Relaxed structures: Ga4Al3N7

The amount of C in Ga4Al3N7 was varied, by putting it in place of one N atom (site 7 of 7) in cells of 42 and 14 atoms. In each cell the atoms and the lattice relaxed.

C substituting for N (site 7 of 7) in Ga4Al3N7 (R3m), 4.76% C, spin-polarized, relaxed in r2SCAN (VASP):
42
Lattice="-4.7178 2.7229 0.0003 4.7186 2.7243 -0.0005 -1.5713 -0.9072 -18.0653" pbc="T T T"
Ga -3.144 1.816 -18.058
Ga 0.002 1.816 -18.055
Ga 3.147 1.817 -18.055
C -3.143 1.817 -16.116
N 0.002 1.816 -16.086
N 3.147 1.818 -16.087
Ga -4.711 2.72 -15.375
Ga -1.576 2.721 -15.376
Ga 1.574 2.731 -15.376
N -0.008 0.006 -13.41
N -1.562 2.729 -13.411
N 1.574 2.714 -13.411
Al -1.575 0.91 -12.816
Al -3.144 3.628 -12.816
Al 0.004 3.634 -12.816
N -1.574 0.909 -10.922
N -3.144 3.629 -10.922
N 0.003 3.633 -10.922
Al -3.145 1.816 -10.305
Al 0.001 1.816 -10.309
Al 3.146 1.817 -10.309
N -3.145 1.816 -8.413
N 0.001 1.816 -8.415
N 3.146 1.817 -8.416
Al 0 0 -7.805
Al -1.572 2.724 -7.805
Al 1.574 2.724 -7.805
N 0.001 0 -5.923
N -1.572 2.724 -5.924
N 1.574 2.724 -5.923
Ga -1.572 0.909 -5.244
Ga -3.144 3.631 -5.244
Ga 0 3.631 -5.244
N -1.572 0.911 -3.296
N -3.142 3.63 -3.296
N -0.001 3.63 -3.297
Ga -3.148 1.814 -2.627
Ga 0.004 1.814 -2.627
Ga 3.146 1.82 -2.627
N -3.156 1.809 -0.681
N 0.011 1.81 -0.681
N 3.146 1.828 -0.681

C substituting for N (site 7 of 7) in Ga4Al3N7 (R3m), 4.76% C, spin-polarized, relaxed in PBEsol (VASP):
42
Lattice="-4.7162 2.7226 0.0001 4.7164 2.723 -0.0001 -1.5718 -0.9075 -18.055" pbc="T T T"
Ga -3.144 1.815 -18.051
Ga 0 1.815 -18.047
Ga 3.144 1.815 -18.047
C -3.144 1.815 -16.113
N 0 1.815 -16.084
N 3.144 1.815 -16.084
Ga -4.711 2.719 -15.376
Ga -1.578 2.719 -15.376
Ga 1.572 2.729 -15.376
N -0.009 0.005 -13.416
N -1.563 2.728 -13.416
N 1.572 2.712 -13.416
Al -1.576 0.91 -12.817
Al -3.144 3.626 -12.817
Al 0.004 3.633 -12.817
N -1.574 0.909 -10.918
N -3.144 3.628 -10.918
N 0.002 3.632 -10.918
Al -3.144 1.815 -10.299
Al 0 1.815 -10.303
Al 3.144 1.815 -10.304
N -3.144 1.815 -8.403
N 0 1.815 -8.405
N 3.144 1.816 -8.405
Al 0 0 -7.793
Al -1.572 2.723 -7.794
Al 1.572 2.723 -7.793
N 0 0 -5.905
N -1.571 2.723 -5.907
N 1.573 2.723 -5.905
Ga -1.572 0.909 -5.232
Ga -3.143 3.63 -5.232
Ga 0 3.63 -5.232
N -1.572 0.911 -3.288
N -3.141 3.629 -3.288
N -0.002 3.629 -3.289
Ga -3.147 1.813 -2.622
Ga 0.004 1.814 -2.623
Ga 3.145 1.819 -2.623
N -3.155 1.809 -0.681
N 0.011 1.809 -0.681
N 3.144 1.827 -0.681

C substituting for N (site 7 of 7) in Ga4Al3N7 (R3m), 14.3% C, spin-polarized, relaxed in r2SCAN (VASP):
14
Lattice="3.1418 0 0 -1.5709 -2.7209 0 0 1.8139 -18.26" pbc="T T T"
C 1.571 -0.907 -16.317
Ga 0 0 -15.456
N 0 0 -13.496
Al 1.571 0.907 -12.894
N 1.571 0.907 -11.005
Al 1.571 -0.907 -10.384
N 1.571 -0.907 -8.496
Al 0 0 -7.878
N 0 0 -6.002
Ga 0 -1.814 -5.315
N 0 -1.814 -3.374
Ga 1.571 -0.907 -2.697
N 1.571 -0.907 -0.759
Ga 0 0 -0.054

C substituting for N (site 7 of 7) in Ga4Al3N7 (R3m), 14.3% C, spin-polarized, relaxed in PBEsol (VASP):
14
Lattice="3.1403 0 0 -1.5702 -2.7196 0 0 1.8131 -18.2445" pbc="T T T"
C 1.57 -0.907 -16.306
Ga 0 0 -15.453
N 0 0 -13.5
Al 1.57 0.907 -12.895
N 1.57 0.907 -11.001
Al 1.57 -0.907 -10.379
N 1.57 -0.907 -8.485
Al 0 0 -7.867
N 0 0 -5.983
Ga 0 -1.813 -5.302
N 0 -1.813 -3.364
Ga 1.57 -0.907 -2.688
N 1.57 -0.907 -0.756
Ga 0 0 -0.048
